Relaxed structures: CaNi4PbSi2

One point defect at a time was put into CaNi4PbSi2: Pb vacancy; Si-on-Pb antisite. The perfect cell has 32 atoms. Its lattice was held, and the atoms relaxed.

A neutral Pb vacancy in CaNi4PbSi2 (P-6m2), 32-atom cell, relaxed in PBEsol (VASP):
{"group": "P-6m2", "cell": {"a": 7.796, "c": 9.427}, "sites": [["Ca", "1c", "1/3", "2/3", 0], ["Ca", "3j", 0.3254, 0.1627, 0], ["Ni", "2g", 0, 0, 0.236], ["Ni", "2h", "1/3", "2/3", 0.3361], ["Ni", "6n", 0.0047, 0.5023, 0.2124], ["Ni", "6n", 0.3412, 0.1706, 0.3221], ["Pb", "3k", 0.5043, 0.0085, 0.5], ["Si", "2i", "2/3", "1/3", 0.2254], ["Si", "6n", 0.1656, 0.3312, 0.2513]]}

A neutral Si-on-Pb antisite in CaNi4PbSi2 (P-6m2), 32-atom cell, relaxed in PBEsol (VASP):
{"group": "P-6m2", "cell": {"a": 7.796, "c": 9.427}, "sites": [["Ca", "1c", "1/3", "2/3", 0], ["Ca", "3j", 0.3325, 0.1662, 0], ["Ni", "2g", 0, 0, 0.2415], ["Ni", "2h", "1/3", "2/3", 0.3276], ["Ni", "6n", 0.321, 0.1605, 0.3514], ["Ni", "6n", 0.5016, 0.0032, 0.2219], ["Pb", "3k", 0.0056, 0.5028, 0.5], ["Si", "1b", 0, 0, 0.5], ["Si", "2i", "2/3", "1/3", 0.2395], ["Si", "6n", 0.1663, 0.3325, 0.2403]]}
